NbNCl (Pmn21)

NbNCl was modelled from NbNF (Pmn21; itself made from NbO2 by substitution) by replacing F by Cl.

We optimised the atoms and lattice with plane-wave r2SCAN in VASP, keeping the symmetry. For comparison we relaxed it with PBEsol (Quantum ESPRESSO) and the machine-learned potential SevenNet-0.

Computing times, on virtual CPUs of a shared Intel Xeon server
Method | k-points | One run
r2SCAN (VASP) | 13×7×8 | not given
PBEsol (Quantum ESPRESSO) | 13×7×8 | 2.2 min on 6 CPUs
TPSS (VASP) | 13×7×8 | not given
SevenNet-0 | n/a | under 1 s on 1 CPU
One run is the wall time to compute the 6-atom cell from scratch, at fixed geometry with those k-points, plus any analysis of its bands, orbitals and charges, which differs between methods.

The cell's proportions changed by 42% as it relaxed. A machine-learned potential finds that this structure, once disturbed, distorts and gains at least 30 meV per atom. The density of states is a broadened average over interpolated bands, and can be 20% or more from the value at the Fermi level itself.

data_NbNCl
_symmetry_space_group_name_H-M 'Pmn21'
_symmetry_Int_Tables_number 31
_cell_length_a 3.119
_cell_length_b 7.658
_cell_length_c 5.102
_cell_angle_alpha 90
_cell_angle_beta 90
_cell_angle_gamma 90
loop_
_atom_site_label
_atom_site_fract_x
_atom_site_fract_y
_atom_site_fract_z
N1 0 0.4365 0.7237
Cl1 0 0.1481 0.3107
Nb1 0 0.6183 0.9656

At 0 K, SevenNet-0 finds no imaginary vibration in a supercell of 48 atoms.

Property | r2SCAN | PBEsol | SevenNet-0
Formation energy (eV/atom) | −1.197 | −1.067 | −1.041
Volume per atom (Å³) | 20.31 | 20.49 | 22.84
Bulk modulus (GPa) | n/a | n/a | 12
Density of states at E_F (states/eV per atom) | 0.35 | 0.41 | n/a

It has no band gap in r2SCAN, and the states at the Fermi level are mainly Nb d. Local-orbital LDA in the program SIESTA has no result, as it relaxes the crystal to another structure.